GdNb6PbSn4 (R-3m)

The starting structure is that of ErNb6Sn5 (R-3m), with Er replaced by Gd, and the Sn on one of its sites replaced by Pb.

VASP relaxed the atoms and the lattice in PBE+U, with PBE PAW potentials (Nb_pv, Sn_d, Gd, Pb_d), a 520 eV cutoff, Gaussian smearing of 0.1 eV, U = 6 eV on Gd f and 5×5×5 k-points along the computed cell's own vectors. The spins are collinear and spin–orbit coupling is left out, so no moment has an orbital part. An atom's moment is the part within a sphere round it, so the atoms' moments needn't add up to the cell's. In a test, a search of spin orders like the one below ended with antiparallel spins for three in four known antiferromagnets, and with parallel ones for seven in eight ferromagnets.

Computing times, on virtual CPUs of a shared server
Method | k-points | Work | Runs | Total CPU time
PBE+U (VASP) | 5×5×5 | 1 cell of 24 atoms, relaxed | 3 | 34 h
A total includes any relaxation, mostly from another method's geometry, and further runs for band edges, spin states, other properties or references, whose cells and meshes can differ.

The PBE+U formation energy is against the pure elements, each relaxed by the same method, and has no fitted corrections. In a test on known compounds, such values lay typically 0.05 eV per atom from measured enthalpies, and over 0.18 in one case of ten. It doesn't show whether the crystal is stable against other compounds.

Net spin moment of the 24-atom cell: PBE+U gives 13.98 μB
Formation energy: PBE+U gives −0.246 eV/atom
Volume: PBE+U gives 21.48 Å³ per atom

In PBE+U the state given has parallel spins, and no gap or one of under 0.1 eV. Its spins started with sizes of 7 μB on Gd. The crystal was first relaxed from a start with parallel spins, and one other pattern of signs was then tried at that geometry. The first state is the one given. The other had antiparallel spins that cancel, and lay within 1 meV per atom of Gd of it, above or below. So small a difference leaves the true order open. The relaxation kept the symmetry of the atoms and their starting spins. Any distortions of under 0.02 Å were then averaged out.

The crystal is trigonal, R-3m (No. 166, hexagonal axes), with a = 5.850 Å, c = 52.190 Å. These and the sites are of the conventional cell, and the computed one has 24 atoms.

Element | Site | Position | Spin moment in PBE+U (μB)
Nb | 18h | 0.0097, 0.5048, 0.1406 | −0.03
Nb | 18h | 0.5017, 0.0034, 0.0464 | −0.03
Sn | 6c | 0, 0, 0.1474 | −0.01
Sn | 6c | 0, 0, 0.0294 | −0.01
Sn | 6c | 0, 0, 0.3335 | 0.00
Sn | 6c | 0, 0, 0.2400 | −0.01
Gd | 6c | 0, 0, 0.0894 | 6.92
Pb | 6c | 0, 0, 0.4261 | 0.00